Crystal record: Li5Ni2Fe5O12 (C2)

The starting structure is Materials Project mp-771236.

VASP relaxed the atoms and the lattice in PBE+U, with PBE PAW potentials (Li_sv, O, Fe_pv, Ni_pv), a 520 eV cutoff, Gaussian smearing of 0.05 eV, U = 5.3 eV on Fe d, U = 6.2 eV on Ni d and 5×5×3 k-points along the computed cell's own vectors. r2SCAN was run once at that geometry, with no U, from the same starting spins. The spins are collinear and spin–orbit coupling is left out, so no moment has an orbital part. An atom's moment is the part within a sphere round it, so the atoms' moments needn't add up to the cell's. In a test, such moments on V to Ni lay typically 0.2 to 0.4 μB from measured ordered moments. In a test, a search of spin orders like the one below ended with antiparallel spins for three in four known antiferromagnets, and with parallel ones for seven in eight ferromagnets.

Computing times, on virtual CPUs of a shared Intel Xeon server
Method | k-points | Work | Runs | Total CPU time
PBE+U (VASP) | 5×5×3 | 1 cell of 24 atoms, relaxed | 12 | 10 h
r2SCAN (VASP) | 5×5×3 | 1 cell of 24 atoms, fixed geometry | 1 | 1.9 h
A total includes any relaxation, mostly from another method's geometry, and further runs for band edges, spin states, other properties or references, whose cells and meshes can differ.

The PBE+U formation energy is against the pure elements, each relaxed by the same method but with no U on Fe or Ni. It includes the fitted corrections of Wang et al. (2021) that the Materials Project uses: −0.687 eV for each O, −2.256 eV for each Fe and −2.541 eV for each Ni. In a test on known compounds, such values lay typically 0.05 eV per atom from measured enthalpies, and over 0.18 in one case of ten. It doesn't show whether the crystal is stable against other compounds.

The crystal is monoclinic, C2 (No. 5), with a = 5.164 Å, b = 8.872 Å, c = 9.813 Å, β = 99.8°. These and the sites are of the conventional cell, and the computed one has 24 atoms.

Element | Site | Position | Spin moment in PBE+U (μB) | Spin moment in r2SCAN (μB)
Li | 4c | 0.2459, 0.5865, 0.2380 | 0.00 | 0.00
Li | 4c | 0.2346, 0.9161, 0.2365 | 0.00 | 0.00
Li | 2a | 0, 0.0824, 0 | 0.00 | 0.00
O | 4c | 0.3563, 0.4099, 0.1245 | 0.01 | 0.03
O | 4c | 0.1037, 0.7481, 0.3780 | 0.16 | 0.22
O | 4c | 0.3739, 0.0865, 0.1233 | 0.00 | 0.02
O | 4c | 0.1390, 0.4141, 0.3838 | 0.16 | 0.22
O | 4c | 0.1132, 0.2585, 0.8730 | −0.01 | 0.00
O | 4c | 0.1364, 0.0835, 0.3804 | 0.14 | 0.19
Fe | 2b | 0, 0.9171, 1/2 | 4.26 | 4.08
Fe | 4c | 0.2402, 0.2449, 0.2374 | −4.22 | −4.00
Fe | 2b | 0, 0.5782, 1/2 | 4.26 | 4.08
Fe | 2a | 0, 0.4249, 0 | 4.24 | 4.05
Ni | 2a | 0, 0.7526, 0 | 1.74 | 1.60
Ni | 2b | 0, 0.2486, 1/2 | 1.76 | 1.65

Property | Method and value
Net spin moment of the 24-atom cell | PBE+U gives 9.00 μB, r2SCAN gives 9.01 μB
Formation energy | PBE+U gives −1.835 eV/atom
Volume | PBE+U gives 9.23 Å³ per atom

In PBE+U the state given has antiparallel spins that don't cancel, and a gap at the computed k-points. Its spins started with sizes of 5 μB on Fe and 3 μB on Ni. The crystal was first relaxed from a start with parallel spins, and two other patterns of signs were then tried at that geometry. The lower lay 72 meV per atom of Fe or Ni below the first state, so it was relaxed in its turn and is the one given. The first had parallel spins, with a net moment of 29.00 μB for this cell. An order that wasn't tried may lie lower. The relaxation kept the symmetry of the atoms and their starting spins. Any distortions of under 0.02 Å were then averaged out.